Crystal record: Cs2AgInClF5 (I4mm)

Cs2AgInClF5 was derived from Cs2AgInCl6 (Fm-3m) by replacing 83.3% of the Cl by F in an ordered pattern.

We optimised the atoms and lattice with plane-wave r2SCAN in VASP, keeping the symmetry. We then ran the hybrid HSE06@PBE (GPAW) on the result. For comparison we relaxed it with PBEsol (VASP).

Computing times, on virtual CPUs of a shared Intel Xeon server
Method | k-points | One run
r2SCAN (VASP) | 4×4×4 | not given
r2SCAN (GPAW) | 4×4×4 | 7.1 min on 6 CPUs
PBEsol (VASP) | 4×4×4 | not given
HSE06@PBE (GPAW) | 2×2×2 | 71 s on 2 CPUs
One run is the wall time to compute the 10-atom cell from scratch, at fixed geometry with those k-points, plus any analysis of its bands, orbitals and charges, which differs between methods.

The crystal is tetragonal (I4mm). Its primitive cell in POSCAR format:
Cs2AgInClF5
1.0
5.416 1.9148 -3.3166
5.4165 1.9144 3.3173
5.4165 -3.8301 0.0007
F Cl Ag In Cs
5 1 1 1 2
Direct
0.7643 0.2357 0.2357
0.2157 0.2295 0.7843
0.2157 0.7843 0.2295
0.7705 0.2295 0.7843
0.7705 0.7843 0.2295
0.2582 0.7418 0.7418
0.5228 0.4772 0.4772
0.9886 0.0114 0.0114
0.7468 0.7532 0.7532
0.2468 0.2532 0.2532

Property | Method and value
Band gap (eV) | r2SCAN gives 2.50, HSE06@PBE gives 3.71, PBEsol gives 1.82
Formation energy (eV/atom) | r2SCAN gives −2.452, PBEsol gives −2.195
Volume per atom (Å³) | r2SCAN gives 20.64, PBEsol gives 20.32
Harmonic-mean electron mass (m_e) | r2SCAN gives 0.448, PBEsol gives 0.438

In r2SCAN the gap is direct; the valence edge is mainly Ag d; the conduction edge is mainly In s and Ag s.

At 0 K, the machine-learned potential PET-MAD-S 1.6 finds no imaginary vibration in a supercell of 80 atoms. Its r2SCAN energy of mixing from Cs2AgInCl6 and Cs2AgInF6 in the Fm-3m structure is +35 meV/atom.